Computed properties of InBiO4 (C2/c)

InBiO4 was built from YBiO4 (C2/c) by replacing Y by In.

The geometry is from r2SCAN (our DFT code, 500 eV cutoff) under symmetry constraints. Values from the hybrid HSE06 (our DFT code), PBEsol (our DFT code) and the machine-learned potential PET-OMat-S follow a separate relaxation.

Computing times, on virtual CPUs of a shared AMD EPYC server
Method | k-points | One run
r2SCAN (our DFT code) | 7×7×8 | 1.7 min on 1 CPU
PBEsol (our DFT code) | 7×7×8 | 71 s on 1 CPU
mBEEF (VASP) | 7×7×8 | not given
r2SCAN+rVV10 (our DFT code) | 7×7×8 | 70 s on 1 CPU
HSE06 (our DFT code) | 7×7×8 | 59 s on 8 CPUs
PET-OMat-S | n/a | under 1 s on 1 CPU
One run is the wall time to compute the 12-atom cell from scratch, at fixed geometry with those k-points, plus any analysis of its bands, orbitals and charges, which differs between methods.

Spin-orbit coupling is left out of the properties listed below, though the crystal holds Bi. The density of states is a broadened average over interpolated bands, and can be 20% or more from the value at the Fermi level itself.

data_InBiO4
_symmetry_space_group_name_H-M 'C2/c'
_symmetry_Int_Tables_number 15
_cell_length_a 7.25
_cell_length_b 11.167
_cell_length_c 5.153
_cell_angle_alpha 90
_cell_angle_beta 133.47
_cell_angle_gamma 90
loop_
_atom_site_label
_atom_site_fract_x
_atom_site_fract_y
_atom_site_fract_z
O1 0.1941 0.286 0.1935
O2 0.2603 0.0374 0.2157
In1 0 0.1499 0.75
Bi1 0 0.3991 0.25

Property | r2SCAN | HSE06 | PBEsol | PET-OMat-S
Band gap (eV) | 0.05 | 1.09 | 0.00 | n/a
Formation energy (eV/atom) | −1.245 | −1.023 | −1.145 | n/a
Volume per atom (Å³) | 12.62 | 12.51 | 12.59 | 13.22
Bulk modulus (GPa) | n/a | n/a | 128 | 115
Density of states within 0.4 eV of E_F (states/eV per atom) | n/a | n/a | 0.41 | n/a
Shear modulus (GPa) | n/a | n/a | 49 | 45
Debye temperature from elasticity (K) | n/a | n/a | 345 | 334
Highest phonon at Γ (cm⁻¹) | 640 | n/a | 611 | 590

At 0 K, r2SCAN finds no imaginary vibration at the zone centre.